Relaxed structures: YScInN3

In YScInN3, every In atom was replaced by Al or Ga. Each began in the structure of YScInN3, and the atoms and the lattice relaxed within its symmetry.

YScAlN3 (Imm2), unstable to distortion according to a learned potential, relaxed in r2SCAN+rVV10 (VASP):
{"group": "Imm2", "cell": {"a": 3.147, "b": 4.648, "c": 9.484}, "sites": [["Al", "2b", 0, 0.5, 0.3313], ["N", "2a", 0, 0, 0.3229], ["N", "2a", 0, 0, 0.6881], ["N", "2a", 0, 0, 0.9886], ["Sc", "2b", 0, 0.5, 0.6685], ["Y", "2b", 0, 0.5, 0.0005]]}

YScGaN3 (Imm2), unstable to distortion according to a learned potential, relaxed in r2SCAN+rVV10 (VASP):
{"group": "Imm2", "cell": {"a": 3.203, "b": 4.68, "c": 9.537}, "sites": [["Ga", "2b", 0, 0.5, 0.3299], ["N", "2a", 0, 0, 0.3233], ["N", "2a", 0, 0, 0.6834], ["N", "2a", 0, 0, 0.9977], ["Sc", "2b", 0, 0.5, 0.6677], ["Y", "2b", 0, 0.5, 0.9979]]}

YScGaN3 (Imm2), held on the lattice of YScInN3, relaxed in PBEsol (VASP):
{"group": "Imm2", "cell": {"a": 3.311, "b": 4.694, "c": 9.824}, "sites": [["Ga", "2a", 0, 0, 0.3202], ["N", "2b", 0, 0.5, 0.0112], ["N", "2b", 0, 0.5, 0.3264], ["N", "2b", 0, 0.5, 0.6846], ["Sc", "2a", 0, 0, 0.6651], ["Y", "2a", 0, 0, 0.9925]]}

YScGaN3 (Imm2), held on the lattice of YScInN3, relaxed in r2SCAN+rVV10 (VASP):
{"group": "Imm2", "cell": {"a": 3.32, "b": 4.716, "c": 9.87}, "sites": [["Ga", "2b", 0, 0.5, 0.321], ["N", "2a", 0, 0, 0.0087], ["N", "2a", 0, 0, 0.3259], ["N", "2a", 0, 0, 0.6852], ["Sc", "2b", 0, 0.5, 0.6661], ["Y", "2b", 0, 0.5, 0.993]]}
